Relaxed structures: CsPbI3

Films of CsPbI3 with (010) faces were cut to different thicknesses. Each has the bulk's composition, and bare surfaces. The in-plane lattice was held at the bulk's, and all atoms relaxed.

The (010) surface of CsPbI3 (Pnma), 7.1 Å film, relaxed in PBEsol (GPAW):
30
Lattice="17.6539 0 0 0 10.4242 0 0 0 17.7636" pbc="T T F"
I 16.68 3.453 5.309
I 9.801 8.665 5.309
I 2.473 0.478 5.761
I 6.354 5.69 5.761
Cs 2.722 4.463 6.222
Cs 6.105 9.675 6.222
Pb 17.15 0.832 6.575
Pb 9.331 6.044 6.575
I 8.773 2.306 6.766
I 0.054 7.518 6.766
I 14.775 0.906 8.882
I 4.853 2.075 8.882
I 0.796 2.409 8.882
Pb 7.236 3.811 8.882
Cs 15.481 4.959 8.882
I 11.706 6.119 8.882
I 3.974 7.287 8.882
I 8.031 7.622 8.882
Pb 1.591 9.023 8.882
Cs 10.999 10.171 8.882
I 8.773 2.306 10.997
I 0.054 7.518 10.997
Pb 17.15 0.832 11.188
Pb 9.331 6.044 11.188
Cs 2.722 4.463 11.542
Cs 6.105 9.675 11.542
I 2.473 0.478 12.003
I 6.354 5.69 12.003
I 16.68 3.453 12.455
I 9.801 8.665 12.455
